Relaxed structures from a DFT study of Si on Al's site in AlN (P63mc)

They can include metastable forms, forms that only their symmetry keeps from distorting, and reference structures, such as a clean host or a free molecule. Many lattices were held, and may come from another functional.

A supercell with the defect (35 Al, 36 N and 1 Si atoms, charge +1), relaxed in r2SCAN:
72
Lattice="9.3154 0 0 4.6577 8.0673 0 0 0 9.952" pbc="T T T"
Al 3.111 1.81 0.015
Al 6.205 1.81 0.015
Si 9.316 1.793 0.017
Al 4.658 4.482 0.01
Al 7.746 4.479 0.015
Al 10.885 4.479 0.015
Al 6.199 7.158 0.015
Al 9.316 7.171 0.017
Al 12.432 7.158 0.015
N 9.313 1.79 1.797
N 3.102 1.792 1.902
N 6.209 1.792 1.902
N 4.655 4.48 1.907
N 7.76 4.478 1.902
N 10.866 4.478 1.902
N 6.206 7.169 1.902
N 9.313 7.169 1.911
N 12.42 7.169 1.902
Al 1.567 0.888 2.487
Al 4.658 0.895 2.502
Al 7.748 0.888 2.487
Al 3.108 3.587 2.504
Al 6.207 3.587 2.504
Al 9.315 3.602 2.487
Al 4.658 6.271 2.504
Al 7.764 6.275 2.502
Al 10.867 6.275 2.502
N 1.547 0.903 4.378
N 4.66 0.901 4.399
N 7.773 0.903 4.378
N 3.106 3.587 4.4
N 6.214 3.587 4.4
N 9.318 3.579 4.378
N 4.66 6.278 4.4
N 7.763 6.276 4.399
N 10.872 6.276 4.399
Al 3.104 1.793 4.984
Al 6.212 1.793 4.984
Al 9.316 1.793 4.978
Al 4.658 4.482 4.985
Al 7.764 4.481 4.984
Al 10.868 4.481 4.984
Al 6.209 7.172 4.984
Al 9.316 7.171 4.984
Al 12.422 7.172 4.984
N 3.096 1.786 6.893
N 6.215 1.786 6.893
N 9.313 1.791 6.869
N 4.655 4.48 6.884
N 7.768 4.476 6.893
N 10.858 4.476 6.893
N 6.208 7.177 6.893
N 9.313 7.169 6.883
N 12.418 7.177 6.893
Al 1.541 0.903 7.454
Al 4.658 0.892 7.466
Al 7.774 0.903 7.454
Al 3.107 3.586 7.468
Al 6.208 3.586 7.468
Al 9.315 3.572 7.454
Al 4.658 6.272 7.468
Al 7.766 6.276 7.466
Al 10.865 6.276 7.466
N 4.66 0.898 9.371
N 1.464 0.951 9.401
N 7.857 0.951 9.401
N 9.318 3.482 9.401
N 3.108 3.588 9.367
N 6.212 3.588 9.367
N 4.66 6.276 9.367
N 7.766 6.277 9.371
N 10.87 6.277 9.371

A supercell with the defect (95 Al, 96 N and 1 Si atoms, charge +1), relaxed in r2SCAN:
192
Lattice="12.4205 0 0 6.2102 10.7565 0 0 0 14.928" pbc="T T T"
Al 3.108 1.809 0.014
Al 6.21 1.793 0.006
Al 9.313 1.809 0.014
Si 12.42 1.793 0.015
Al 4.662 4.484 0.008
Al 7.758 4.484 0.008
Al 10.852 4.476 0.014
Al 13.989 4.476 0.014
Al 6.21 7.166 0.008
Al 9.315 7.171 0.006
Al 12.421 7.172 0.011
Al 15.526 7.171 0.006
Al 7.75 9.849 0.014
Al 17.091 9.849 0.014
Al 10.869 9.86 0.011
Al 13.972 9.86 0.011
N 12.42 1.792 1.795
N 3.101 1.793 1.902
N 6.21 1.792 1.902
N 9.319 1.793 1.902
N 4.656 4.481 1.904
N 7.763 4.481 1.904
N 10.869 4.478 1.902
N 13.971 4.478 1.902
N 6.21 7.171 1.905
N 9.315 7.171 1.902
N 12.42 7.17 1.906
N 15.525 7.171 1.902
N 7.76 9.862 1.902
N 10.867 9.86 1.906
N 13.973 9.86 1.906
N 17.08 9.862 1.902
Al 1.566 0.888 2.49
Al 4.661 0.895 2.498
Al 7.76 0.895 2.498
Al 10.854 0.888 2.49
Al 3.11 3.588 2.501
Al 6.21 3.586 2.498
Al 9.311 3.588 2.501
Al 12.42 3.601 2.491
Al 4.658 6.274 2.498
Al 7.763 6.275 2.498
Al 10.868 6.278 2.498
Al 13.973 6.278 2.498
Al 6.21 8.958 2.502
Al 9.318 8.962 2.498
Al 12.421 8.964 2.5
Al 15.523 8.962 2.498
N 1.543 0.903 4.378
N 4.656 0.898 4.393
N 7.766 0.898 4.393
N 10.879 0.903 4.378
N 3.105 3.586 4.394
N 6.211 3.586 4.395
N 9.316 3.586 4.394
N 12.421 3.574 4.378
N 4.658 6.275 4.395
N 7.764 6.275 4.395
N 10.869 6.273 4.393
N 13.973 6.273 4.393
N 6.211 8.964 4.394
N 9.314 8.966 4.393
N 12.421 8.964 4.396
N 15.528 8.966 4.393
Al 3.104 1.794 4.984
Al 6.21 1.793 4.987
Al 9.316 1.794 4.984
Al 12.42 1.793 4.999
Al 4.659 4.482 4.987
Al 7.762 4.482 4.988
Al 10.867 4.481 4.984
Al 13.974 4.481 4.984
Al 6.21 7.17 4.988
Al 9.315 7.171 4.987
Al 12.42 7.171 4.987
Al 15.526 7.171 4.987
Al 7.761 9.86 4.984
Al 10.868 9.86 4.987
Al 13.973 9.86 4.987
Al 17.08 9.86 4.984
N 3.102 1.791 6.882
N 6.21 1.792 6.885
N 9.317 1.791 6.882
N 12.42 1.792 6.89
N 4.656 4.481 6.886
N 7.763 4.481 6.886
N 10.869 4.48 6.882
N 13.971 4.48 6.882
N 6.21 7.172 6.886
N 9.315 7.171 6.885
N 12.42 7.17 6.885
N 15.525 7.171 6.885
N 7.762 9.862 6.882
N 10.867 9.86 6.885
N 13.973 9.86 6.885
N 17.078 9.862 6.882
Al 1.555 0.895 7.476
Al 4.658 0.896 7.473
Al 7.763 0.896 7.474
Al 10.865 0.895 7.476
Al 3.104 3.585 7.474
Al 6.21 3.585 7.474
Al 9.316 3.585 7.474
Al 12.42 3.588 7.476
Al 4.657 6.275 7.474
Al 7.763 6.275 7.474
Al 10.868 6.275 7.474
Al 13.973 6.275 7.474
Al 6.21 8.965 7.474
Al 9.315 8.964 7.474
Al 12.421 8.964 7.472
Al 15.526 8.964 7.474
N 1.555 0.896 9.375
N 4.657 0.898 9.375
N 7.765 0.898 9.375
N 10.867 0.896 9.375
N 3.104 3.585 9.377
N 6.211 3.585 9.374
N 9.318 3.585 9.377
N 12.421 3.588 9.375
N 4.658 6.275 9.373
N 7.764 6.275 9.373
N 10.868 6.273 9.375
N 13.974 6.273 9.375
N 6.211 8.966 9.377
N 9.314 8.965 9.375
N 12.421 8.964 9.372
N 15.528 8.965 9.375
Al 12.42 1.793 9.942
Al 3.106 1.792 9.961
Al 6.21 1.793 9.96
Al 9.315 1.792 9.961
Al 4.659 4.482 9.958
Al 7.762 4.482 9.958
Al 10.868 4.483 9.961
Al 13.973 4.483 9.961
Al 6.21 7.17 9.958
Al 9.315 7.171 9.96
Al 12.42 7.172 9.958
Al 15.526 7.171 9.96
Al 7.764 9.859 9.961
Al 10.869 9.86 9.959
Al 13.972 9.86 9.959
Al 17.077 9.859 9.961
N 12.42 1.792 11.843
N 3.098 1.79 11.871
N 6.21 1.791 11.863
N 9.322 1.79 11.871
N 4.656 4.481 11.859
N 7.763 4.481 11.859
N 10.873 4.477 11.871
N 13.967 4.477 11.871
N 6.21 7.171 11.859
N 9.316 7.171 11.863
N 12.42 7.171 11.86
N 15.524 7.171 11.863
N 7.761 9.867 11.871
N 10.868 9.86 11.86
N 13.973 9.86 11.86
N 17.079 9.867 11.871
Al 1.541 0.903 12.424
Al 4.658 0.894 12.444
Al 7.763 0.894 12.445
Al 10.88 0.903 12.424
Al 3.109 3.588 12.445
Al 6.21 3.586 12.445
Al 9.312 3.588 12.445
Al 12.421 3.572 12.424
Al 4.658 6.274 12.445
Al 7.763 6.274 12.445
Al 10.87 6.276 12.444
Al 13.971 6.276 12.444
Al 6.21 8.959 12.445
Al 9.318 8.965 12.444
Al 12.421 8.964 12.445
Al 15.523 8.965 12.444
N 4.642 0.897 14.347
N 7.78 0.897 14.347
N 3.105 3.586 14.344
N 6.211 3.584 14.345
N 9.316 3.586 14.345
N 4.657 6.276 14.345
N 7.765 6.276 14.345
N 10.877 6.261 14.347
N 13.965 6.261 14.347
N 6.211 8.965 14.345
N 9.308 8.978 14.347
N 12.421 8.964 14.346
N 15.534 8.978 14.347
N 1.458 0.952 14.375
N 10.963 0.951 14.375
N 12.421 3.476 14.375

A supercell with the defect (35 Al, 36 N and 1 Si atoms, charge +1), relaxed in HSE06 with r2SCAN's correction to the forces for the k-mesh:
72
Lattice="9.3133 0 0 4.6567 8.0656 0 0 0 9.9491" pbc="T T T"
Al 3.11 1.81 0.015
Al 6.204 1.81 0.015
Si 9.314 1.793 0.017
Al 4.657 4.481 0.01
Al 7.744 4.477 0.015
Al 10.883 4.477 0.015
Al 6.197 7.156 0.015
Al 9.314 7.17 0.017
Al 12.43 7.156 0.015
N 9.311 1.79 1.795
N 3.101 1.791 1.902
N 6.207 1.791 1.902
N 4.654 4.479 1.907
N 7.758 4.477 1.902
N 10.864 4.477 1.902
N 6.205 7.167 1.902
N 9.311 7.167 1.91
N 12.417 7.167 1.902
Al 1.567 0.887 2.486
Al 4.656 0.895 2.501
Al 7.746 0.887 2.486
Al 3.107 3.586 2.503
Al 6.206 3.586 2.503
Al 9.313 3.601 2.486
Al 4.656 6.27 2.503
Al 7.762 6.274 2.501
Al 10.864 6.274 2.501
N 1.547 0.903 4.376
N 4.659 0.901 4.398
N 7.771 0.903 4.376
N 3.106 3.586 4.399
N 6.213 3.586 4.399
N 9.316 3.578 4.376
N 4.659 6.277 4.399
N 7.762 6.274 4.398
N 10.87 6.274 4.398
Al 3.103 1.793 4.982
Al 6.211 1.793 4.982
Al 9.314 1.793 4.976
Al 4.657 4.481 4.983
Al 7.762 4.479 4.982
Al 10.865 4.479 4.982
Al 6.208 7.171 4.982
Al 9.314 7.17 4.983
Al 12.419 7.171 4.982
N 3.095 1.785 6.891
N 6.214 1.785 6.891
N 9.311 1.79 6.868
N 4.654 4.479 6.882
N 7.766 4.475 6.891
N 10.855 4.475 6.891
N 6.207 7.176 6.891
N 9.311 7.167 6.881
N 12.415 7.176 6.891
Al 1.54 0.903 7.453
Al 4.656 0.892 7.464
Al 7.773 0.903 7.453
Al 3.106 3.586 7.465
Al 6.207 3.586 7.465
Al 9.313 3.571 7.453
Al 4.656 6.271 7.465
Al 7.764 6.275 7.464
Al 10.862 6.275 7.464
N 4.659 0.898 9.368
N 1.461 0.952 9.401
N 7.857 0.952 9.401
N 9.316 3.479 9.401
N 3.107 3.587 9.365
N 6.211 3.587 9.365
N 4.659 6.275 9.365
N 7.764 6.276 9.368
N 10.868 6.276 9.368

A supercell with the defect (35 Al, 36 N and 1 Si atoms, charge +1), relaxed in PBEsol with r2SCAN's correction to the forces for the k-mesh:
72
Lattice="9.3391 0 0 4.6695 8.0879 0 0 0 9.9644" pbc="T T T"
Al 3.119 1.814 0.013
Al 6.221 1.814 0.013
Si 9.339 1.798 0.017
Al 4.67 4.494 0.009
Al 7.766 4.49 0.013
Al 10.913 4.49 0.013
Al 6.215 7.177 0.014
Al 9.339 7.19 0.016
Al 12.464 7.177 0.013
N 9.336 1.795 1.801
N 3.109 1.796 1.906
N 6.224 1.796 1.906
N 4.667 4.491 1.91
N 7.779 4.489 1.906
N 10.893 4.489 1.906
N 6.222 7.187 1.906
N 9.336 7.187 1.914
N 12.451 7.187 1.906
Al 1.57 0.89 2.49
Al 4.669 0.897 2.504
Al 7.768 0.89 2.49
Al 3.115 3.596 2.506
Al 6.223 3.596 2.506
Al 9.339 3.61 2.49
Al 4.669 6.287 2.506
Al 7.783 6.291 2.504
Al 10.894 6.291 2.504
N 1.551 0.906 4.384
N 4.672 0.903 4.405
N 7.793 0.906 4.384
N 3.114 3.596 4.406
N 6.23 3.596 4.406
N 9.342 3.588 4.384
N 4.672 6.295 4.406
N 7.783 6.292 4.406
N 10.9 6.292 4.406
Al 3.111 1.798 4.989
Al 6.228 1.798 4.989
Al 9.339 1.798 4.985
Al 4.67 4.494 4.99
Al 7.784 4.492 4.989
Al 10.895 4.492 4.989
Al 6.225 7.191 4.989
Al 9.339 7.19 4.989
Al 12.454 7.191 4.989
N 3.103 1.79 6.903
N 6.23 1.79 6.903
N 9.336 1.795 6.88
N 4.667 4.491 6.892
N 7.787 4.487 6.903
N 10.885 4.487 6.903
N 6.224 7.195 6.903
N 9.336 7.187 6.892
N 12.449 7.195 6.903
Al 1.545 0.905 7.464
Al 4.669 0.894 7.474
Al 7.793 0.905 7.464
Al 3.115 3.595 7.475
Al 6.224 3.595 7.475
Al 9.339 3.581 7.464
Al 4.669 6.288 7.475
Al 7.786 6.292 7.474
Al 10.892 6.292 7.474
N 4.672 0.9 9.383
N 1.468 0.954 9.415
N 7.876 0.954 9.415
N 9.342 3.491 9.415
N 3.116 3.597 9.379
N 6.229 3.597 9.379
N 4.672 6.293 9.379
N 7.786 6.294 9.383
N 10.897 6.294 9.383
